Relaxed structures: TiMo3Se3Te5

In TiMo3Se3Te5, one Se atom in 6 (next to 1 Mo and 2 Ti) was replaced by S or Sb. All runs used one cell of 24 atoms, in which the atoms and the lattice relaxed.

S substituting for Se (next to 1 Mo and 2 Ti) in TiMo3Se3Te5 (P1), 1 in 6, relaxed in r2SCAN+rVV10:
24
Lattice="-0.0001 6.9639 0.0002 -1.2638 -3.4818 5.9135 12.7121 1.7409 5.7226" pbc="T T T"
Mo 3.169 1.741 1.629
Mo 3.165 5.222 1.627
Te 1.186 0 2.276
Te 1.183 3.48 2.278
Te 4.697 3.484 3.033
Te 4.696 6.96 3.032
Mo 2.517 0 4.657
Mo 2.517 3.481 4.657
Se 0.762 -1.742 5.275
Se 0.761 1.741 5.274
Se 7.499 0.001 5.694
Se 7.499 3.482 5.694
Te 4.131 1.74 5.991
Te 4.128 5.223 5.986
Te 10.747 3.48 6.385
Te 10.747 6.967 6.385
Mo 8.771 5.224 7.049
Mo 8.759 1.742 7.069
Se 6.775 -1.74 8.634
S 6.943 1.742 8.671
Te 10.259 1.742 9.367
Te 10.224 5.224 9.361
Ti 8.121 0.017 9.806
Ti 8.121 3.466 9.806

S substituting for Se (next to 1 Mo and 2 Ti) in TiMo3Se3Te5 (P1), 1 in 6, relaxed in rVV10 (doubtful: it relaxed to a cell whose proportions differ from the given one's by over 8%):
24
Lattice="-0.0004 7.0702 0 -1.287 -3.5351 6.0025 12.7275 1.7668 5.7617" pbc="T T T"
Mo 3.165 1.769 1.648
Mo 3.161 5.303 1.646
Te 1.15 0.001 2.304
Te 1.146 3.535 2.305
Te 4.719 3.539 3.076
Te 4.718 7.068 3.076
Mo 2.497 0.002 4.725
Mo 2.498 3.534 4.725
Se 0.714 -1.767 5.35
Se 0.712 1.769 5.348
Se 7.486 0 5.734
Se 7.486 3.532 5.734
Te 4.142 1.768 6.08
Te 4.137 5.304 6.074
Te 10.786 3.531 6.43
Te 10.786 7.071 6.43
Mo 8.768 1.766 7.133
Mo 8.779 5.301 7.109
Se 6.752 -1.769 8.726
S 6.929 1.766 8.763
Te 10.288 1.766 9.468
Te 10.245 5.301 9.462
Ti 8.108 0.02 9.911
Ti 8.109 3.512 9.911

Sb substituting for Se (next to 1 Mo and 2 Ti) in TiMo3Se3Te5 (P1), 1 in 6, relaxed in r2SCAN+rVV10:
24
Lattice="-0.0011 6.9512 0 -1.2491 -3.4754 5.941 12.8862 1.7358 5.8159" pbc="T T T"
Mo 3.188 1.739 1.647
Mo 3.195 5.216 1.654
Te 1.211 0 2.318
Te 1.213 3.479 2.318
Te 4.717 3.473 3.061
Te 4.717 6.957 3.061
Mo 2.544 -0.003 4.702
Mo 2.544 3.482 4.703
Se 0.785 -1.736 5.325
Se 0.79 1.739 5.328
Se 7.68 -0.023 5.752
Se 7.682 3.491 5.755
Te 4.162 1.74 6.029
Te 4.169 5.215 6.031
Te 10.963 3.468 6.483
Te 10.965 6.951 6.482
Mo 8.944 1.73 7.133
Mo 8.955 5.213 7.105
Sb 6.668 1.736 8.593
Se 6.981 -1.74 8.723
Te 10.398 1.734 9.456
Te 10.431 5.21 9.466
Ti 8.366 -0.016 9.978
Ti 8.363 3.484 9.98

Sb substituting for Se (next to 1 Mo and 2 Ti) in TiMo3Se3Te5 (P1), 1 in 6, relaxed in rVV10 (doubtful: it relaxed to a cell whose proportions differ from the given one's by over 8%):
24
Lattice="-0.0001 7.0633 0.0001 -1.2656 -3.5316 6.0278 12.9259 1.7657 5.8745" pbc="T T T"
Mo 3.186 1.765 1.664
Mo 3.192 5.298 1.671
Te 1.176 -0.002 2.346
Te 1.179 3.533 2.345
Te 4.74 3.527 3.1
Te 4.741 7.067 3.101
Mo 2.53 -0.006 4.767
Mo 2.53 3.537 4.768
Se 0.741 -1.766 5.397
Se 0.748 1.765 5.399
Se 7.687 -0.018 5.814
Se 7.689 3.549 5.816
Te 4.179 1.766 6.11
Te 4.19 5.297 6.115
Te 11.034 3.527 6.551
Te 11.036 7.068 6.55
Mo 8.986 1.763 7.206
Mo 8.992 5.3 7.181
Sb 6.672 1.766 8.711
Se 6.992 -1.765 8.834
Te 10.45 1.766 9.575
Te 10.482 5.297 9.586
Ti 8.386 -0.007 10.11
Ti 8.385 3.54 10.112
